Relaxed structures: Si4Ge3C

In Si4Ge3C, one Ge atom in 12 was replaced by P, As or Pb. All runs used one cell of 32 atoms, in which the atoms and the lattice relaxed.

P substituting for Ge in Si4Ge3C (P-43m), 1 in 12, relaxed in PBE (Quantum ESPRESSO):
{"group": "I-42m", "cell": {"a": 10.565, "c": 10.477}, "sites": [["C", "8i", 0.2476, 0.2476, 0.4985], ["Ge", "2a", 0, 0, 0], ["Ge", "4c", 0, 0.5, 0], ["Ge", "16j", 0.0013, 0.2484, 0.2503], ["P", "2b", 0, 0, 0.5], ["Si", "8i", 0.1363, 0.1363, 0.6087], ["Si", "8i", 0.1403, 0.1403, 0.109], ["Si", "16j", 0.1396, 0.3604, 0.8881]]}

As substituting for Ge in Si4Ge3C (P-43m), 1 in 12, relaxed in PBE (Quantum ESPRESSO):
{"group": "I-42m", "cell": {"a": 10.599, "c": 10.507}, "sites": [["As", "2b", 0, 0, 0.5], ["C", "8i", 0.2497, 0.2497, 0.4992], ["Ge", "2a", 0, 0, 0], ["Ge", "4c", 0, 0.5, 0], ["Ge", "16j", 0.0012, 0.25, 0.2502], ["Si", "8i", 0.1391, 0.1391, 0.1103], ["Si", "8i", 0.1414, 0.1414, 0.6125], ["Si", "16j", 0.1391, 0.3604, 0.8889]]}

Pb substituting for Ge in Si4Ge3C (P-43m), 1 in 12, relaxed in PBE (Quantum ESPRESSO):
{"group": "I-42m", "cell": {"a": 10.671, "c": 10.587}, "sites": [["C", "8i", 0.2446, 0.2446, 0.0008], ["Ge", "2a", 0, 0, 0], ["Ge", "4c", 0, 0.5, 0], ["Ge", "16j", 0.0001, 0.2523, 0.7491], ["Pb", "2b", 0, 0, 0.5], ["Si", "8i", 0.1358, 0.1358, 0.1129], ["Si", "8i", 0.1506, 0.1506, 0.6162], ["Si", "16j", 0.1375, 0.3603, 0.8905]]}
